Relaxed structures: AlBrI2

Hydrostatic pressure was applied to AlBrI2. The atoms and the lattice relaxed at each pressure.

AlBrI2 (P-1), relaxed in HSE06+D3 (VASP):
{"group": "P-1", "cell": {"a": 7.233, "b": 7.674, "c": 7.86, "alpha": 66.36, "beta": 66.11, "gamma": 63.33}, "sites": [["Al", "2i", 0.03, 0.3595, 0.3519], ["Br", "2i", 0.2505, 0.5865, 0.7431], ["I", "2i", 0.085, 0.7054, 0.2676], ["I", "2i", 0.3732, 0.0944, 0.2519]]}

AlBrI2 (P-1), relaxed in rev-vdW-DF2 (Quantum ESPRESSO):
{"group": "P-1", "cell": {"a": 7.031, "b": 7.449, "c": 7.784, "alpha": 64.32, "beta": 65.25, "gamma": 62.2}, "sites": [["Al", "2i", 0.0348, 0.3568, 0.3476], ["Br", "2i", 0.2567, 0.5854, 0.751], ["I", "2i", 0.0873, 0.7212, 0.2579], ["I", "2i", 0.3968, 0.078, 0.2494]]}

AlBrI2 (P-1), relaxed in r2SCAN+D3(BJ) (VASP):
{"group": "P-1", "cell": {"a": 7.043, "b": 7.474, "c": 7.769, "alpha": 64.54, "beta": 65.15, "gamma": 62.46}, "sites": [["Al", "2i", 0.0335, 0.3583, 0.3492], ["Br", "2i", 0.254, 0.5847, 0.7489], ["I", "2i", 0.0878, 0.7177, 0.2592], ["I", "2i", 0.3909, 0.0834, 0.25]]}

AlBrI2 (P-1), relaxed in BEEF-vdW (VASP):
{"group": "P-1", "cell": {"a": 7.419, "b": 7.802, "c": 8.151, "alpha": 65.98, "beta": 65.81, "gamma": 62.63}, "sites": [["Al", "2i", 0.0359, 0.36, 0.3521], ["Br", "2i", 0.2421, 0.5943, 0.7343], ["I", "2i", 0.0728, 0.7128, 0.2734], ["I", "2i", 0.3843, 0.1063, 0.2437]]}

AlBrI2 (P-1), at 2 GPa, relaxed in HSE06+D3 (VASP):
{"group": "P-1", "cell": {"a": 6.771, "b": 7.119, "c": 7.535, "alpha": 92.51, "beta": 115.3, "gamma": 118.24}, "sites": [["Al", "2i", 0.3939, 0.356, 0.655], ["Br", "2i", 0.1544, 0.4136, 0.7567], ["I", "2i", 0.1787, 0.2686, 0.2512], ["I", "2i", 0.4789, 0.0663, 0.7509]]}

AlBrI2 (P-1), at 2 GPa, relaxed in rev-vdW-DF2 (Quantum ESPRESSO):
{"group": "P-1", "cell": {"a": 6.773, "b": 6.977, "c": 7.55, "alpha": 92.56, "beta": 115.6, "gamma": 118.59}, "sites": [["Al", "2i", 0.3961, 0.3544, 0.659], ["Br", "2i", 0.1559, 0.413, 0.764], ["I", "2i", 0.1667, 0.2615, 0.249], ["I", "2i", 0.4801, 0.054, 0.7492]]}

AlBrI2 (P-1), at 2 GPa, relaxed in r2SCAN+D3(BJ) (VASP):
{"group": "P-1", "cell": {"a": 6.774, "b": 7.009, "c": 7.548, "alpha": 92.4, "beta": 115.6, "gamma": 118.6}, "sites": [["Al", "2i", 0.3952, 0.3553, 0.6562], ["Br", "2i", 0.1575, 0.413, 0.76], ["I", "2i", 0.1714, 0.2637, 0.2503], ["I", "2i", 0.4818, 0.0611, 0.7503]]}

AlBrI2 (P-1), at 2 GPa, relaxed in BEEF-vdW (VASP):
{"group": "P-1", "cell": {"a": 6.916, "b": 7.261, "c": 7.676, "alpha": 63.6, "beta": 65.04, "gamma": 61.65}, "sites": [["Al", "2i", 0.0369, 0.3554, 0.3466], ["Br", "2i", 0.2575, 0.587, 0.7543], ["I", "2i", 0.0872, 0.7298, 0.2533], ["I", "2i", 0.4077, 0.0698, 0.2494]]}

AlBrI2 (P-1), at 4 GPa, relaxed in HSE06+D3 (VASP):
{"group": "P-1", "cell": {"a": 6.639, "b": 6.819, "c": 7.387, "alpha": 92.48, "beta": 115.89, "gamma": 118.62}, "sites": [["Al", "2i", 0.3997, 0.3562, 0.6618], ["Br", "2i", 0.1566, 0.4133, 0.7671], ["I", "2i", 0.1617, 0.2587, 0.2479], ["I", "2i", 0.4814, 0.0504, 0.7489]]}

AlBrI2 (P-1), at 4 GPa, relaxed in rev-vdW-DF2 (Quantum ESPRESSO):
{"group": "P-1", "cell": {"a": 6.664, "b": 6.726, "c": 7.306, "alpha": 115.7, "beta": 91.37, "gamma": 118.84}, "sites": [["Al", "2i", 0.2638, 0.3113, 0.6663], ["Br", "2i", 0.3834, 0.6372, 0.2263], ["I", "2i", 0.0946, 0.9923, 0.2473], ["I", "2i", 0.2659, 0.7078, 0.7467]]}

AlBrI2 (P-1), at 4 GPa, relaxed in r2SCAN+D3(BJ) (VASP):
{"group": "P-1", "cell": {"a": 6.655, "b": 6.767, "c": 7.36, "alpha": 116.17, "beta": 91.19, "gamma": 118.8}, "sites": [["Al", "2i", 0.2625, 0.3058, 0.6604], ["Br", "2i", 0.3892, 0.6439, 0.2321], ["I", "2i", 0.0881, 0.9895, 0.2471], ["I", "2i", 0.2663, 0.7005, 0.7482]]}

AlBrI2 (P-1), at 4 GPa, relaxed in BEEF-vdW (VASP):
{"group": "P-1", "cell": {"a": 6.74, "b": 6.907, "c": 7.507, "alpha": 116.5, "beta": 91.22, "gamma": 118.67}, "sites": [["Al", "2i", 0.2622, 0.3046, 0.659], ["Br", "2i", 0.3915, 0.6478, 0.2352], ["I", "2i", 0.0841, 0.9881, 0.2477], ["I", "2i", 0.2679, 0.6972, 0.7485]]}

AlBrI2 (P-1), at 8 GPa, relaxed in HSE06+D3 (VASP):
{"group": "P-1", "cell": {"a": 6.263, "b": 6.642, "c": 6.747, "alpha": 94.84, "beta": 117.02, "gamma": 113.76}, "sites": [["Al", "2i", 0.3519, 0.7452, 0.2595], ["Br", "2i", 0.4143, 0.8101, 0.633], ["I", "2i", 0.0092, 0.277, 0.137], ["I", "2i", 0.2601, 0.2714, 0.7313]]}

AlBrI2 (P-1), at 8 GPa, relaxed in rev-vdW-DF2 (Quantum ESPRESSO):
{"group": "P-1", "cell": {"a": 6.187, "b": 6.604, "c": 6.798, "alpha": 95.41, "beta": 116.48, "gamma": 113.16}, "sites": [["Al", "2i", 0.353, 0.7436, 0.2586], ["Br", "2i", 0.4265, 0.8116, 0.6386], ["I", "2i", 0.0035, 0.2772, 0.1421], ["I", "2i", 0.2491, 0.2735, 0.7311]]}

AlBrI2 (P-1), at 8 GPa, relaxed in r2SCAN+D3(BJ) (VASP):
{"group": "P-1", "cell": {"a": 6.196, "b": 6.628, "c": 6.832, "alpha": 95.51, "beta": 116.49, "gamma": 113.52}, "sites": [["Al", "2i", 0.3527, 0.7462, 0.2594], ["Br", "2i", 0.4261, 0.8123, 0.6345], ["I", "2i", 0.0021, 0.2798, 0.1394], ["I", "2i", 0.2545, 0.273, 0.7308]]}

AlBrI2 (P-1), at 8 GPa, relaxed in BEEF-vdW (VASP):
{"group": "P-1", "cell": {"a": 6.355, "b": 6.746, "c": 6.822, "alpha": 94.64, "beta": 117.19, "gamma": 113.78}, "sites": [["Al", "2i", 0.3516, 0.7424, 0.2595], ["Br", "2i", 0.4123, 0.8084, 0.6318], ["I", "2i", 0.0084, 0.2758, 0.1357], ["I", "2i", 0.261, 0.2703, 0.732]]}
